Monoclinic Sr4Br7Cl from first principles

Sr4Br7Cl was derived from SrBr2 (Pnma) by replacing 12.5% of the Br by Cl in an ordered pattern.

HSE06: hybrid DFT (our DFT code), gave the structure
r2SCAN: meta-GGA DFT (our DFT code), relaxed for itself
PET-OMAD-S+D3(BJ): machine-learned potential, relaxed for itself
TM: meta-GGA DFT (VASP), relaxed for itself

Computing times, on virtual CPUs of a shared Intel Xeon server
Method | k-points | One run
HSE06 (our DFT code) | 2×5×2 | 2.8 min on 2 CPUs
r2SCAN (our DFT code) | 2×6×3 | 2.4 min on 1 CPU
TM (VASP) | 2×6×3 | not given
DD-RSH-CAM (our DFT code) | 1×3×2 | 2.5 min on 1 CPU
PET-OMAD-S+D3(BJ) | n/a | under 1 s on 1 CPU
One run is the wall time to compute the 12-atom cell from scratch, at fixed geometry with those k-points, plus any analysis of its bands, orbitals and charges, which differs between methods. One run of DD-RSH-CAM (our DFT code) leaves out the run for its permittivity. Semilocal runs correct the energies, forces and stresses of HSE06 (our DFT code) for a coarse k-mesh, and a single run's time leaves them out.

The formation energy's elemental references include the Br2 molecule. TM is Tao and Mo's meta-GGA, which comes from an expansion of the density matrix. TM typically makes a semiconductor's gap 1.0 eV too narrow. The HSE06 k-mesh is coarse, which can put its gap about 0.05 eV off.

The crystal is monoclinic (Pm). Its primitive cell in POSCAR format:
Sr4Br7Cl
1.0
11.4732 0 0.0127
0 4.7511 0
0.0087 0 7.7712
Cl Br Sr
1 7 4
Direct
0.354 0.25 0.8642
0.6283 0.75 0.1212
0.1337 0.75 0.3783
0.8714 0.25 0.6222
0.3933 0.25 0.382
0.6095 0.75 0.6214
0.1095 0.75 0.8835
0.8922 0.25 0.1201
0.1717 0.25 0.1329
0.8345 0.75 0.8664
0.3345 0.75 0.6427
0.6675 0.25 0.3653

At 0 K, HSE06 finds no imaginary vibration at the zone centre.

Property | HSE06 | r2SCAN | PET-OMAD-S+D3(BJ) | TM
Band gap (eV) | 5.68 | 5.19 | n/a | 4.64
Formation energy (eV/atom) | −2.415 | −2.578 | −2.457 | −2.407
Volume per atom (Å³) | 35.30 | 34.73 | 31.46 | 33.60
Bulk modulus (GPa) | n/a | n/a | 24 | n/a
Harmonic-mean electron mass (m_e) | n/a | 0.353 | n/a | n/a
Shear modulus (GPa) | n/a | n/a | 11 | n/a

In HSE06 the gap is direct. The hybrid DD-RSH-CAM in our DFT code disagrees on the band gap, giving 7.40 eV.